Relaxed structures from a DFT study of interstitial Ag in SiO2 (P3221)

They can include metastable forms and reference structures, such as a clean host or a free molecule. Learned potentials proposed many of the starting structures, and made any amorphous part.

A periodic cell (AgO48Si24, charge +1), relaxed in r2SCAN:
73
Lattice="-4.9196 -8.521 0 -9.8392 0 0 0 0 -10.8317" pbc="T T T"
Si -8.605 -6.291 -10.823
O -4.707 -1.698 -10.178
O -7.214 -5.881 -10.12
O -11.998 -5.841 -10.137
O -9.612 -2.175 -10.1
Ag -9.098 -0.004 -9.932
O -4.691 -6.355 -9.76
O -9.626 -6.83 -9.688
O -7.079 -2.687 -9.725
O -2.294 -2.646 -9.742
Si -11.052 -6.531 -9.009
Si -6.151 -6.325 -9.013
Si -8.488 -2.578 -8.969
Si -3.686 -2.235 -9.042
O -11.73 -7.921 -8.506
O -6.477 -7.817 -8.462
O -8.931 -3.939 -8.275
O -4.243 -3.557 -8.323
O -3.457 -1.066 -7.959
O -8.426 -1.354 -7.881
O -6.089 -5.317 -7.773
O -10.919 -5.54 -7.745
Si -7.417 -8.48 -7.297
Si -7.579 -0.102 -7.25
Si -9.97 -4.399 -7.11
Si -5.073 -4.242 -7.123
O -13.503 -7.54 -6.601
O -8.329 -7.331 -6.635
O -10.848 -3.142 -6.62
O -5.963 -3.151 -6.356
O -1.554 -0.617 -6.168
O -4.053 -4.977 -6.115
O -6.537 -0.611 -6.144
O -9.102 -4.949 -5.873
Si -13.429 -6.376 -5.46
Si -10.912 -1.993 -5.48
Si -8.461 -6.341 -5.365
Si -6.006 -1.904 -5.335
O -11.916 -6.257 -4.915
O -9.46 -1.757 -4.818
O -4.533 -1.559 -4.779
O -7.017 -6.073 -4.707
O -2.099 -2.455 -4.324
O -9.451 -6.968 -4.249
O -4.539 -6.772 -4.215
O -6.997 -2.272 -4.116
Si -10.924 -6.622 -3.695
Si -3.542 -2.186 -3.664
Si -5.99 -6.536 -3.552
Si -8.51 -2.149 -3.572
O -4.183 -3.577 -3.155
O -11.453 -7.914 -2.882
O -6.47 -7.912 -2.863
O -8.969 -3.546 -2.911
O -10.882 -5.371 -2.679
O -5.928 -5.386 -2.412
O -3.409 -1.195 -2.395
O -8.585 -0.981 -2.437
Si -9.993 -4.283 -1.909
Si -5.052 -4.128 -1.919
Si -12.5 -8.424 -1.782
Si -2.495 -0.046 -1.734
O -11.009 -3.208 -1.258
O -6.004 -2.987 -1.288
O -8.373 -7.456 -1.078
O -13.345 -7.171 -1.15
O -4.017 -4.587 -0.751
O -9.166 -4.969 -0.707
O -1.558 -0.708 -0.565
O -6.818 -0.609 -0.524
Si -3.569 -5.949 -0.059
Si -11.071 -2.201 -0.017
Si -6.135 -1.998 -0.022

A periodic cell (AgO48Si24, charge +3), relaxed in r2SCAN:
73
Lattice="-4.9196 -8.521 0 -9.8392 0 0 0 0 -10.8317" pbc="T T T"
Si -8.557 -6.274 -10.805
Si -13.28 -6.078 -10.782
Si -1.29 -2.198 -10.758
Si -6.03 -2.006 -10.818
O -7.043 -6.116 -10.263
O -9.637 -1.759 -10.277
O -4.595 -1.819 -10.124
O -11.916 -5.865 -10.02
O -4.601 -6.845 -9.885
O -7.139 -2.413 -9.73
O -9.501 -6.761 -9.596
O -2.196 -2.545 -9.511
Si -6.047 -6.576 -9.083
Si -8.586 -2.216 -9.073
Si -10.918 -6.5 -8.88
Si -3.659 -2.242 -8.882
O -6.497 -7.99 -8.462
O -9.104 -3.608 -8.458
O -11.544 -7.879 -8.355
O -4.151 -3.595 -8.187
O -5.901 -5.465 -7.945
O -8.57 -1.068 -7.95
O -3.577 -1.05 -7.805
O -10.822 -5.421 -7.691
Si -12.523 -8.512 -7.232
Si -7.473 -8.456 -7.241
Si -9.917 -4.187 -7.176
Si -5.13 -4.304 -7.126
O -8.294 -7.173 -6.708
O -13.451 -7.368 -6.577
O -6.181 -3.224 -6.536
O -10.839 -3.028 -6.547
O -6.705 -0.679 -6.083
O -8.882 -4.708 -6.038
O -1.686 -0.535 -6.019
O -4.276 -4.923 -5.913
Si -8.412 -6.146 -5.469
Si -3.644 -6.3 -5.365
Si -6.169 -2.04 -5.424
Si -1.146 -1.919 -5.388
O -4.662 -1.832 -4.876
O -11.994 -6.03 -4.811
O -6.997 -6.023 -4.696
O -9.568 -1.619 -4.67
O -9.464 -6.701 -4.381
O -2.174 -2.464 -4.263
O -7.104 -2.446 -4.157
O -4.56 -6.872 -4.14
Si -10.911 -6.498 -3.725
Si -3.67 -2.313 -3.702
Si -6.02 -6.549 -3.545
Si -8.566 -2.17 -3.543
O -11.333 -7.935 -3.09
O -4.162 -3.682 -3.017
O -6.563 -7.944 -2.808
O -9.125 -3.495 -2.846
O -10.867 -5.455 -2.494
O -3.702 -1.161 -2.536
O -8.406 -0.993 -2.374
O -5.91 -5.51 -2.309
Si -12.162 -8.486 -1.864
Si -10.018 -4.295 -1.777
Si -5.038 -4.25 -1.792
Si -2.822 -0.042 -1.844
O -13.083 -7.246 -1.161
O -5.985 -3.122 -1.152
O -8.583 -7.416 -1.141
O -11.09 -3.291 -1.08
Ag -5.016 -8.264 -0.927
O -1.852 -0.776 -0.663
O -6.401 -0.579 -0.668
O -9.062 -4.894 -0.623
O -4.023 -4.765 -0.621

A periodic cell (AgO48Si24, charge -1), relaxed in r2SCAN:
73
Lattice="-4.9196 -8.521 0 -9.8392 0 0 0 0 -10.8317" pbc="T T T"
Si -8.451 -6.297 -10.734
O -11.915 -5.992 -10.2
O -4.734 -1.737 -10.19
O -7.01 -5.974 -10.104
O -9.808 -2.111 -10.147
O -7.222 -2.463 -9.835
O -2.429 -2.873 -9.686
O -9.484 -6.759 -9.587
O -4.405 -5.935 -9.266
Si -8.617 -2.348 -9.059
Si -10.991 -6.518 -9.023
Si -3.768 -2.26 -9.012
Si -5.92 -6.314 -8.935
O -11.531 -7.912 -8.387
O -6.25 -7.839 -8.413
O -8.97 -3.724 -8.309
O -4.482 -3.342 -8.096
O -3.34 -1.007 -8.102
O -8.549 -1.151 -7.971
O -10.899 -5.441 -7.801
O -6.259 -5.345 -7.658
Si -7.321 -8.456 -7.374
Si -7.603 -0.021 -7.287
Si -9.954 -4.307 -7.165
Si -5.274 -4.244 -7.029
O -8.258 -7.275 -6.818
O -13.452 -7.42 -6.596
O -10.864 -3.12 -6.557
O -6.281 -3.264 -6.242
O -6.691 -0.678 -6.126
O -1.634 -0.615 -6.121
O -9.039 -4.9 -5.975
O -4.196 -4.911 -6.015
Si -8.453 -6.336 -5.53
Si -3.643 -6.307 -5.419
Si -1.144 -1.979 -5.42
Si -6.181 -1.963 -5.308
O -4.645 -1.754 -4.864
O -11.998 -6.087 -4.822
O -7.085 -6.138 -4.713
O -9.558 -1.72 -4.718
O -9.532 -7.074 -4.6
O -2.191 -2.45 -4.284
O -4.623 -6.841 -4.246
O -7.094 -2.266 -4.023
Si -10.881 -6.688 -3.809
Si -3.674 -2.25 -3.674
Si -6.057 -6.595 -3.553
Si -8.584 -2.044 -3.466
O -11.34 -8.092 -3.18
O -4.183 -3.634 -3.036
O -6.558 -7.979 -2.865
O -10.489 -5.551 -2.745
O -9.041 -3.393 -2.735
O -6.008 -5.417 -2.457
O -3.659 -1.106 -2.531
O -8.585 -0.807 -2.428
Si -12.35 -8.279 -1.904
Si -9.913 -4.391 -1.828
Si -5.072 -4.255 -1.817
Si -2.645 -0.112 -1.778
O -12.778 -6.776 -1.574
O -6.034 -3.07 -1.252
O -11.112 -3.535 -1.155
O -8.363 -7.481 -1.006
O -1.85 -1.025 -0.687
O -6.593 -0.537 -0.737
O -8.98 -4.963 -0.645
O -4.159 -4.793 -0.637
Si -6.151 -1.946 -0.104
Ag -14.638 -8.317 -0.004
Si -3.612 -6.254 -0.005
Si -1.408 -2.434 -0.003

A periodic cell (AgO48Si24, atomic moments summing to 0.6 μB), relaxed in r2SCAN:
73
Lattice="-4.9196 -8.521 0 -9.8392 0 0 0 0 -10.8317" pbc="T T T"
Si -8.472 -6.296 -10.767
O -11.893 -5.931 -10.204
O -9.76 -2.071 -10.162
O -4.715 -1.737 -10.181
O -7.01 -6.008 -10.146
O -7.192 -2.494 -9.795
O -2.38 -2.812 -9.674
O -9.485 -6.754 -9.599
O -4.442 -6.163 -9.372
Si -10.975 -6.501 -9.015
Si -8.6 -2.351 -9.044
Si -3.747 -2.264 -9.003
Si -5.985 -6.361 -8.94
O -11.569 -7.887 -8.429
O -6.325 -7.875 -8.431
O -8.977 -3.72 -8.3
O -4.413 -3.45 -8.174
O -8.549 -1.128 -7.987
O -3.409 -1.034 -8.026
O -10.894 -5.442 -7.789
O -6.207 -5.354 -7.697
Si -7.368 -8.472 -7.337
Si -7.605 -0.002 -7.295
Si -9.959 -4.298 -7.151
Si -5.243 -4.24 -7.048
O -8.262 -7.257 -6.781
O -13.458 -7.402 -6.608
O -10.883 -3.112 -6.566
O -6.248 -3.222 -6.318
O -6.672 -0.647 -6.144
O -1.643 -0.607 -6.101
O -9.043 -4.881 -5.956
O -4.202 -4.904 -6.002
Si -8.447 -6.308 -5.495
Si -3.641 -6.302 -5.419
Si -1.144 -1.979 -5.419
Si -6.161 -1.945 -5.344
O -4.628 -1.747 -4.883
O -11.99 -6.089 -4.833
O -7.069 -6.101 -4.693
O -9.546 -1.724 -4.737
O -9.51 -7.024 -4.524
O -2.176 -2.461 -4.274
O -4.605 -6.837 -4.233
O -7.076 -2.263 -4.059
Si -10.892 -6.66 -3.79
Si -3.664 -2.251 -3.689
Si -6.042 -6.587 -3.544
Si -8.575 -2.096 -3.502
O -11.374 -8.053 -3.142
O -4.188 -3.632 -3.05
O -6.543 -7.968 -2.852
O -9.03 -3.471 -2.814
O -10.621 -5.547 -2.664
O -3.655 -1.111 -2.54
O -5.968 -5.44 -2.411
O -8.579 -0.893 -2.408
Si -12.357 -8.364 -1.9
Si -9.927 -4.376 -1.836
Si -5.065 -4.232 -1.825
Si -2.659 -0.1 -1.795
O -12.957 -6.928 -1.467
O -11.084 -3.462 -1.168
O -6.027 -3.068 -1.24
O -8.405 -7.472 -1.045
O -8.989 -4.95 -0.655
O -1.839 -0.965 -0.675
O -6.621 -0.553 -0.692
O -4.112 -4.744 -0.637
Si -6.139 -1.964 -0.071
Ag -4.806 -8.315 -0.006
Si -3.553 -6.151 -0.004
Si -1.374 -2.377 -0.004

A periodic cell (AgO48Si24, charge +2, atomic moments summing to 1 μB), relaxed in r2SCAN:
73
Lattice="-4.9196 -8.521 0 -9.8392 0 0 0 0 -10.8317" pbc="T T T"
Si -8.554 -6.277 -10.802
Si -13.27 -6.074 -10.781
Si -1.3 -2.192 -10.761
Si -6.033 -2.011 -10.822
O -7.036 -6.123 -10.264
O -9.649 -1.751 -10.275
O -4.601 -1.837 -10.122
O -11.907 -5.845 -10.019
O -4.586 -6.813 -9.863
O -7.152 -2.418 -9.742
O -9.497 -6.752 -9.588
O -2.194 -2.577 -9.514
Si -6.035 -6.57 -9.075
Si -8.598 -2.216 -9.078
Si -10.92 -6.487 -8.88
Si -3.655 -2.263 -8.885
O -6.488 -7.986 -8.461
O -9.111 -3.603 -8.453
O -11.545 -7.871 -8.36
O -4.155 -3.618 -8.199
O -8.566 -1.065 -7.956
O -5.932 -5.464 -7.929
O -3.559 -1.061 -7.823
O -10.82 -5.422 -7.682
Si -12.519 -8.511 -7.235
Si -7.467 -8.468 -7.244
Si -9.913 -4.189 -7.168
Si -5.143 -4.302 -7.129
O -8.3 -7.2 -6.699
O -13.448 -7.368 -6.578
O -6.19 -3.224 -6.544
O -10.839 -3.036 -6.534
O -6.7 -0.678 -6.089
O -8.881 -4.721 -6.038
O -1.673 -0.542 -6.024
O -4.28 -4.928 -5.92
Si -8.415 -6.159 -5.474
Si -3.648 -6.302 -5.365
Si -6.164 -2.044 -5.433
Si -1.139 -1.921 -5.38
O -4.652 -1.841 -4.903
O -12.003 -6.032 -4.796
O -7 -6.026 -4.702
O -9.558 -1.625 -4.665
O -9.466 -6.708 -4.381
O -2.169 -2.455 -4.249
O -7.09 -2.434 -4.157
O -4.569 -6.875 -4.143
Si -10.908 -6.499 -3.72
Si -3.675 -2.302 -3.713
Si -6.031 -6.557 -3.546
Si -8.546 -2.158 -3.538
O -11.327 -7.93 -3.077
O -4.163 -3.675 -3.026
O -6.584 -7.94 -2.81
O -9.101 -3.486 -2.834
O -3.724 -1.148 -2.552
O -10.852 -5.443 -2.5
O -8.406 -0.983 -2.37
O -5.91 -5.508 -2.317
Si -12.168 -8.476 -1.854
Si -10.004 -4.288 -1.775
Si -5.034 -4.248 -1.8
Si -2.834 -0.051 -1.842
O -13.061 -7.228 -1.157
O -5.988 -3.125 -1.159
O -8.589 -7.417 -1.137
O -11.079 -3.287 -1.084
Ag -5.038 -8.244 -0.916
O -1.895 -0.794 -0.656
O -6.4 -0.581 -0.664
O -9.054 -4.893 -0.618
O -4.02 -4.763 -0.63

A periodic cell (AgO48Si24, charge +2, atomic moments summing to 1 μB), relaxed in r2SCAN:
73
Lattice="-4.9196 -8.521 0 -9.8392 0 0 0 0 -10.8317" pbc="T T T"
Si -8.603 -6.225 -10.697
Si -6.071 -2.083 -10.693
O -12.001 -6.18 -10.277
O -7.085 -6.093 -10.19
O -9.569 -1.625 -10.222
O -4.667 -1.828 -9.973
O -2.18 -2.504 -9.785
O -4.638 -6.908 -9.731
O -7.188 -2.598 -9.66
O -9.561 -6.682 -9.49
Si -6.071 -6.62 -9.042
Si -11.089 -6.545 -8.985
Si -8.637 -2.257 -9.039
Si -3.557 -2.377 -8.944
O -9.327 -3.604 -8.487
O -6.608 -7.999 -8.404
O -3.976 -3.823 -8.363
O -11.587 -7.93 -8.333
O -5.953 -5.502 -7.886
O -11.174 -5.374 -7.867
O -8.513 -1.214 -7.814
O -3.399 -1.334 -7.727
Si -10.155 -4.272 -7.278
Si -5.016 -4.364 -7.243
Si -7.579 -0.066 -7.176
Si -2.551 -0.079 -7.178
O -5.921 -3.128 -6.727
O -8.463 -7.485 -6.569
O -13.454 -7.485 -6.481
O -10.984 -3.151 -6.455
O -9.132 -4.937 -6.226
O -4.227 -4.967 -5.959
O -6.617 -0.685 -6.028
O -1.552 -0.581 -5.988
Si -8.606 -6.274 -5.525
Si -5.987 -2.072 -5.519
Si -10.96 -1.995 -5.351
Si -3.698 -6.353 -5.346
O -7.159 -5.91 -4.885
O -4.539 -1.829 -4.853
O -12.121 -6.128 -4.629
O -9.47 -1.797 -4.647
O -9.56 -6.719 -4.3
O -6.944 -2.702 -4.347
O -4.784 -6.853 -4.188
O -2.079 -2.332 -4.084
Si -6.246 -6.346 -3.669
Si -8.351 -2.484 -3.658
Si -10.978 -6.534 -3.572
Si -3.625 -2.252 -3.597
O -6.878 -7.734 -2.953
O -8.933 -3.789 -2.959
O -11.335 -7.959 -2.885
O -4.094 -3.644 -2.945
Ag -0.191 -0.317 -2.732
O -6.111 -5.272 -2.506
O -8.205 -1.297 -2.473
O -10.913 -5.408 -2.416
O -3.735 -1.102 -2.445
Si -7.801 -8.472 -1.753
Si -9.954 -4.283 -1.784
Si -5.058 -4.258 -1.802
Si -7.313 -0.074 -1.735
O -10.814 -3.01 -1.279
O -13.384 -7.56 -1.23
O -5.934 -3.12 -1.09
O -8.681 -7.381 -1.023
O -1.693 -0.587 -0.811
O -4.161 -5.046 -0.727
O -9.093 -4.85 -0.546
O -6.513 -0.661 -0.504
Si -1.155 -1.966 -0.054
Si -13.474 -6.399 -0.046

A periodic cell (AgO48Si24, charge +1), relaxed in r2SCAN:
73
Lattice="-4.9196 -8.521 0 -9.8392 0 0 0 0 -10.8317" pbc="T T T"
Si -8.483 -6.28 -10.737
Si -6.184 -1.943 -10.737
O -12.091 -5.813 -10.278
O -9.55 -1.801 -10.184
O -4.653 -1.838 -10.247
O -7.1 -6.116 -9.954
O -2.194 -2.629 -9.805
O -4.608 -6.783 -9.66
O -9.672 -6.699 -9.741
O -7.098 -2.394 -9.492
Si -11.121 -6.409 -9.107
Si -3.622 -2.343 -9.102
Si -6.013 -6.621 -8.883
Si -8.604 -2.213 -8.939
O -11.745 -7.779 -8.535
O -4.146 -3.707 -8.418
O -6.414 -8.063 -8.291
O -9.113 -3.595 -8.293
O -3.503 -1.208 -7.963
O -11.017 -5.355 -7.89
O -8.621 -1.048 -7.818
O -5.891 -5.526 -7.706
Si -12.529 -8.431 -7.285
Si -10.067 -4.265 -7.178
Si -5.013 -4.28 -7.176
Si -2.596 -0.093 -7.241
O -8.438 -7.372 -6.781
O -5.99 -3.135 -6.592
O -13.371 -7.315 -6.478
O -11.01 -3.163 -6.478
O -6.529 -0.553 -6.273
O -9.14 -4.949 -6.044
O -4.021 -4.78 -5.987
O -1.865 -0.696 -5.931
Si -8.511 -6.343 -5.544
Si -6.081 -1.911 -5.546
Si -13.394 -6.183 -5.336
Si -1.278 -2.059 -5.31
O -7.058 -6.094 -4.89
O -4.634 -1.647 -4.877
O -9.674 -1.769 -4.664
O -11.924 -6.002 -4.644
O -9.46 -7.007 -4.406
O -7.103 -2.286 -4.359
O -4.586 -6.594 -4.152
O -2.299 -2.584 -4.139
Si -10.814 -6.655 -3.644
Si -6.118 -6.492 -3.642
Si -8.518 -2.167 -3.619
Si -3.776 -2.142 -3.624
O -6.578 -7.884 -2.975
O -8.812 -3.615 -2.967
O -11.441 -7.934 -2.91
O -4.5 -3.446 -2.93
O -10.472 -5.54 -2.484
O -6.254 -5.34 -2.499
O -3.645 -1.025 -2.481
O -8.481 -1.072 -2.431
Ag -12.501 -4.66 -2.347
Si -12.46 -8.469 -1.768
Si -7.514 -8.514 -1.818
Si -9.66 -4.291 -1.797
Si -5.425 -4.177 -1.781
O -13.385 -7.251 -1.228
O -10.759 -3.244 -1.205
O -8.372 -7.378 -1.077
O -6.324 -3.067 -1.076
O -1.653 -0.748 -0.752
O -4.408 -4.85 -0.674
O -8.786 -4.842 -0.582
O -6.683 -0.543 -0.536
Si -10.963 -2.093 -0.055
Si -3.717 -6.189 -0.015

A periodic cell (AgO48Si24, charge +1), relaxed in r2SCAN:
73
Lattice="-4.9196 -8.521 0 -9.8392 0 0 0 0 -10.8317" pbc="T T T"
Si -3.61 -6.229 -10.77
Si -8.313 -6.131 -10.786
Si -10.923 -2.052 -10.788
Si -6.212 -2.063 -10.791
O -11.914 -6.137 -10.272
O -4.743 -1.612 -10.259
O -6.956 -5.786 -10.023
O -9.538 -1.947 -9.997
O -9.424 -6.776 -9.79
O -2.281 -2.423 -9.785
O -7.061 -2.597 -9.552
O -4.536 -6.652 -9.521
Si -10.886 -6.571 -9.096
Si -3.708 -2.142 -9.106
Si -5.994 -6.412 -8.874
Si -8.486 -2.332 -8.843
O -4.277 -3.508 -8.474
O -11.365 -7.965 -8.434
O -6.598 -7.81 -8.355
O -8.896 -3.705 -8.122
O -10.847 -5.438 -7.951
O -3.587 -1.038 -7.94
O -8.374 -1.117 -7.791
O -5.931 -5.364 -7.651
Si -12.331 -8.471 -7.228
Si -7.547 -8.477 -7.229
Si -5.008 -4.128 -7.175
Si -10.011 -4.327 -7.137
O -13.22 -7.233 -6.694
O -11.013 -3.162 -6.642
O -8.481 -7.368 -6.527
O -5.91 -3.019 -6.433
O -3.9 -4.684 -6.133
O -1.7 -0.642 -6.101
O -6.519 -0.505 -5.994
O -9.263 -4.969 -5.861
Si -13.336 -6.122 -5.53
Si -11 -2.028 -5.49
Si -8.606 -6.328 -5.3
Si -6.01 -1.872 -5.302
O -9.496 -1.843 -4.934
O -11.93 -5.956 -4.759
O -7.161 -6.012 -4.667
O -4.575 -1.604 -4.601
O -4.587 -6.605 -4.452
O -2.099 -2.485 -4.254
O -7.046 -2.351 -4.151
O -9.573 -6.94 -4.135
Si -5.973 -6.445 -3.675
Si -8.583 -2.259 -3.674
Si -11.037 -6.542 -3.568
Si -3.5 -2.171 -3.539
O -6.271 -7.894 -3.024
O -9.059 -3.657 -3.024
O -11.729 -7.876 -2.902
O -4.052 -3.503 -2.838
O -5.867 -5.364 -2.484
O -8.741 -1.115 -2.524
O -10.863 -5.47 -2.37
O -3.254 -1.032 -2.382
Si -7.108 -8.464 -1.795
Si -9.929 -4.272 -1.811
Si -5.009 -4.218 -1.757
Si -7.841 -0.014 -1.803
Ag -9.937 -8.266 -1.351
O -13.588 -7.358 -1.105
O -7.969 -7.245 -1.115
O -10.865 -3.151 -1.137
O -6.049 -3.151 -1.128
O -8.915 -4.837 -0.681
O -4.092 -4.828 -0.574
O -6.945 -0.753 -0.633
O -1.325 -0.599 -0.626

A periodic cell (AgO48Si24, atomic moments summing to 0.6 μB), relaxed in r2SCAN:
73
Lattice="-4.9196 -8.521 0 -9.8392 0 0 0 0 -10.8317" pbc="T T T"
Si -6.006 -1.982 -10.774
Si -8.622 -6.374 -10.717
O -11.921 -5.802 -10.383
O -9.475 -1.84 -10.27
O -4.54 -1.768 -10.101
O -7.207 -6.086 -10.021
O -4.614 -6.451 -9.865
O -2.073 -2.676 -9.784
O -9.681 -6.936 -9.617
O -7.023 -2.483 -9.624
Si -11.17 -6.478 -9.123
Si -5.977 -6.418 -9.039
Si -8.521 -2.292 -9.038
Si -3.445 -2.32 -9.042
O -12.115 -7.709 -8.684
O -6.196 -7.873 -8.369
O -9.052 -3.698 -8.437
O -4.02 -3.592 -8.258
O -10.977 -5.425 -7.909
O -5.946 -5.317 -7.861
O -8.557 -1.198 -7.86
O -3.109 -1.152 -7.946
Ag -5.148 -0.195 -7.456
Si -9.973 -4.333 -7.274
Si -7.62 -0.007 -7.234
Si -2.18 -0.015 -7.231
Si -5.025 -4.205 -7.144
O -8.141 -7.454 -6.602
O -13.486 -7.355 -6.584
O -10.864 -3.199 -6.553
O -5.988 -3.057 -6.541
O -9.011 -5.011 -6.166
O -4.145 -4.862 -5.964
O -1.326 -0.648 -6.04
O -7.115 -0.734 -5.766
Si -8.432 -6.327 -5.455
Si -13.458 -6.284 -5.389
Si -10.893 -2.098 -5.374
Si -6.191 -1.988 -5.333
O -11.963 -6.106 -4.799
O -4.709 -1.55 -4.813
O -7.03 -6.002 -4.743
O -9.506 -2.036 -4.589
O -9.49 -6.888 -4.369
O -2.255 -2.449 -4.364
O -4.582 -6.754 -4.171
O -6.976 -2.692 -4.107
Si -10.931 -6.625 -3.672
Si -3.692 -2.164 -3.706
Si -6.052 -6.515 -3.561
Si -8.427 -2.425 -3.461
O -4.305 -3.55 -3.168
O -11.435 -7.992 -2.982
O -6.608 -7.894 -2.939
O -8.838 -3.827 -2.79
O -10.83 -5.496 -2.519
O -3.552 -1.148 -2.458
O -6.028 -5.394 -2.399
O -8.37 -1.232 -2.367
Si -5.077 -4.188 -1.909
Si -9.949 -4.383 -1.767
Si -7.45 -0.035 -1.788
Si -2.609 -0.029 -1.785
O -10.875 -3.148 -1.298
O -13.303 -7.373 -1.205
O -8.464 -7.439 -1.088
O -5.951 -3.095 -1.112
O -3.953 -4.766 -0.915
O -1.661 -0.682 -0.65
O -6.5 -0.593 -0.598
O -9.188 -4.993 -0.485
Si -13.372 -6.126 -0.176
Si -10.926 -2.081 -0.09

A periodic cell (AgO48Si24, atomic moments summing to 0.6 μB), relaxed in r2SCAN:
73
Lattice="-4.9196 -8.521 0 -9.8392 0 0 0 0 -10.8317" pbc="T T T"
Si -11.106 -2.264 -10.822
O -7.24 -5.827 -10.163
O -4.664 -1.669 -10.186
O -11.975 -5.915 -10.082
O -9.659 -2.336 -10.109
Ag -9.068 -0.002 -9.942
O -7.059 -2.607 -9.779
O -9.583 -6.862 -9.678
O -4.739 -6.183 -9.748
O -2.319 -2.7 -9.695
Si -10.996 -6.563 -8.965
Si -6.185 -6.263 -9.038
Si -8.467 -2.503 -9.004
Si -3.699 -2.227 -9.021
O -6.536 -7.755 -8.495
O -11.532 -7.961 -8.353
O -8.821 -3.898 -8.272
O -4.327 -3.507 -8.289
O -3.447 -1.06 -7.939
O -10.834 -5.496 -7.763
O -6.183 -5.284 -7.762
O -8.372 -1.411 -7.779
Si -7.412 -8.451 -7.312
Si -7.57 -0.103 -7.224
Si -9.878 -4.357 -7.139
Si -5.162 -4.216 -7.114
O -13.515 -7.503 -6.66
O -8.326 -7.332 -6.603
O -10.777 -3.112 -6.638
O -6.042 -3.133 -6.326
O -1.514 -0.586 -6.206
O -4.138 -4.959 -6.114
O -6.629 -0.587 -6.004
O -9.047 -4.919 -5.872
Si -13.465 -6.36 -5.505
Si -10.89 -1.964 -5.506
Si -8.461 -6.326 -5.348
Si -6.072 -1.909 -5.278
O -11.948 -6.194 -4.983
O -9.473 -1.722 -4.775
O -4.579 -1.588 -4.76
O -7.036 -6.094 -4.639
O -2.119 -2.435 -4.391
O -9.497 -6.94 -4.271
O -4.551 -6.807 -4.256
O -7.03 -2.335 -4.05
Si -10.989 -6.617 -3.754
Si -3.544 -2.201 -3.681
Si -5.967 -6.565 -3.524
Si -8.546 -2.165 -3.527
O -4.127 -3.607 -3.154
O -11.542 -7.94 -3.028
O -9.056 -3.564 -2.911
O -6.428 -7.944 -2.824
O -10.963 -5.389 -2.711
O -5.853 -5.417 -2.392
O -3.407 -1.192 -2.429
O -8.595 -1.018 -2.377
Si -10.083 -4.311 -1.917
Si -4.957 -4.171 -1.888
Si -12.487 -8.421 -1.809
Si -2.491 -0.076 -1.72
O -13.283 -7.107 -1.262
O -11.102 -3.242 -1.267
O -5.918 -3.034 -1.265
O -8.362 -7.462 -1.095
O -3.902 -4.63 -0.753
O -9.25 -5.022 -0.741
O -6.614 -0.567 -0.679
O -1.621 -0.773 -0.533
Si -6.078 -1.964 -0.066
Si -8.618 -6.3 -0.01
Si -3.545 -6.027 -0.024

A periodic cell (AgO48Si24, charge -1), relaxed in r2SCAN:
73
Lattice="-4.9196 -8.521 0 -9.8392 0 0 0 0 -10.8317" pbc="T T T"
Si -8.431 -6.293 -10.727
O -11.898 -5.965 -10.187
O -9.737 -2.09 -10.226
O -4.685 -1.734 -10.177
O -6.99 -5.969 -10.097
O -7.167 -2.46 -9.811
O -2.352 -2.802 -9.666
O -9.467 -6.743 -9.578
O -4.364 -5.946 -9.281
Si -8.593 -2.313 -9.096
Si -10.971 -6.49 -9.015
Si -5.882 -6.323 -8.954
Si -3.711 -2.237 -8.994
O -11.512 -7.885 -8.386
O -6.213 -7.844 -8.419
O -8.981 -3.675 -8.339
O -4.391 -3.358 -8.096
O -3.33 -0.983 -8.066
O -8.543 -1.104 -8.021
O -10.866 -5.422 -7.785
O -6.204 -5.34 -7.679
Si -7.284 -8.432 -7.366
Si -7.59 -0.006 -7.302
Si -9.93 -4.267 -7.173
Si -5.217 -4.247 -7.044
O -8.19 -7.217 -6.835
O -13.436 -7.424 -6.582
O -10.849 -3.092 -6.551
O -6.228 -3.26 -6.272
O -6.678 -0.69 -6.156
O -1.606 -0.586 -6.103
O -4.158 -4.911 -6.009
O -8.981 -4.837 -5.997
Si -8.394 -6.274 -5.553
Si -13.459 -6.309 -5.41
Si -10.957 -1.954 -5.408
Si -6.146 -1.962 -5.337
O -4.608 -1.747 -4.897
O -11.976 -6.102 -4.807
O -7.045 -6.067 -4.711
O -9.526 -1.709 -4.714
O -9.483 -7.018 -4.641
O -2.16 -2.422 -4.265
O -4.603 -6.833 -4.236
O -7.05 -2.264 -4.044
Si -10.816 -6.656 -3.823
Si -3.658 -2.232 -3.686
Si -6.036 -6.566 -3.551
Si -8.531 -2.011 -3.471
O -11.207 -8.064 -3.152
O -4.167 -3.614 -3.049
O -6.578 -7.951 -2.896
O -10.432 -5.487 -2.796
O -8.99 -3.328 -2.686
O -3.667 -1.08 -2.547
O -8.495 -0.743 -2.476
O -5.966 -5.412 -2.432
Si -12.245 -8.257 -1.908
Si -9.87 -4.36 -1.829
Si -5.026 -4.244 -1.813
Si -2.643 -0.098 -1.798
O -12.666 -6.762 -1.561
O -11.089 -3.543 -1.151
O -5.99 -3.071 -1.237
O -8.35 -7.49 -0.988
O -8.953 -4.968 -0.652
O -4.077 -4.779 -0.655
O -1.815 -1.03 -0.749
O -6.559 -0.543 -0.72
Ag -4.857 -8.218 -0.171
Si -6.103 -1.948 -0.087
Si -13.42 -6.258 -0.021
Si -11.195 -2.414 -0.023
